Relaxed structures: Sr2AlBiO6

In Sr2AlBiO6, every Al atom was replaced by Ti, Mn or Ru. Each began in the structure of Sr2AlBiO6, and the atoms and the lattice relaxed within its symmetry.

Sr2TiBiO6 (Fm-3m), held on the lattice of Sr2AlBiO6, relaxed in PBEsol (VASP):
{"group": "Fm-3m", "cell": {"a": 7.947}, "sites": [["Bi", "4a", 0, 0, 0], ["O", "24e", 0, 0, 0.2633], ["Sr", "8c", 0.25, 0.25, 0.25], ["Ti", "4b", 0, 0, 0.5]]}
